Relaxed structures: EuOs4Sb12

In EuOs4Sb12, every Eu atom was replaced by Ca or La. Each began in the structure of EuOs4Sb12, and the atoms and the lattice relaxed within its symmetry.

CaOs4Sb12 (Im-3), relaxed in PBE:
{"group": "Im-3", "cell": {"a": 9.434}, "sites": [["Ca", "2a", 0, 0, 0], ["Os", "8c", 0.25, 0.25, 0.25], ["Sb", "24g", 0, 0.3397, 0.1567]]}
